Computed properties of HfZr3S8 (Cm)

HfZr3S8 was modelled from ZrS2 (Cmc21) by replacing 25% of the Zr by Hf in an ordered pattern.

The geometry is from r2SCAN+D3(BJ) (VASP, 450 eV cutoff) under symmetry constraints. Single-point runs followed with the hybrid HSE06+D3(BJ) (VASP). Values from rev-vdW-DF2 (VASP) follow a separate relaxation.

Computing times, on virtual CPUs of a shared Intel Xeon server
Method | k-points | One run
r2SCAN+D3(BJ) (VASP) | 7×7×7 | 4.8 min on 8 CPUs
rev-vdW-DF2 (VASP) | 7×7×7 | 3.3 min on 4 CPUs
HSE06+D3(BJ) (VASP) | 4×4×4 | 36 min on 16 CPUs
One run is the wall time to compute the 12-atom cell from scratch, at fixed geometry with those k-points, plus any analysis of its bands, orbitals and charges, which differs between methods.

The formation energy's elemental references include the S8 molecule.

The crystal is monoclinic (Cm). Its primitive cell in extended XYZ format, in Å:
12
Lattice="-1.8301 -3.1699 0 5.4889 -3.169 0 -1.8294 3.1695 11.8127" pbc="T T T"
S -1.829 2.113 10.366
S 0 -1.057 10.366
S -1.848 -2.103 4.475
S 1.847 -2.123 4.482
S 3.66 -3.17 1.444
S 0 -3.17 1.444
S -1.848 0.01 7.334
S 1.848 -0.01 7.341
Hf 3.659 -1.056 5.907
Zr 0 -1.056 5.908
Zr 1.83 -2.113 11.811
Zr 0 1.056 11.811

Property | Method and value
Band gap (eV) | r2SCAN+D3(BJ) gives 1.28, HSE06+D3(BJ) gives 1.76, rev-vdW-DF2 gives 0.88
Formation energy (eV/atom) | r2SCAN+D3(BJ) gives −1.870, rev-vdW-DF2 gives −1.710
Volume per atom (Å³) | r2SCAN+D3(BJ) gives 22.84, rev-vdW-DF2 gives 22.60
Harmonic-mean hole mass (m_e) | r2SCAN+D3(BJ) gives 0.83, rev-vdW-DF2 gives 0.76

In r2SCAN+D3(BJ) the gap is nearly direct in this ordered cell; the valence edge is mainly S p; the conduction edge is mainly Zr d. The machine-learned potential PET-OMAD-S+D3(BJ) disagrees on the volume per atom, giving 20.70 Å³.

At 0 K, the machine-learned potential PET-OMAD-S+D3(BJ) finds no imaginary vibration in a supercell of 48 atoms.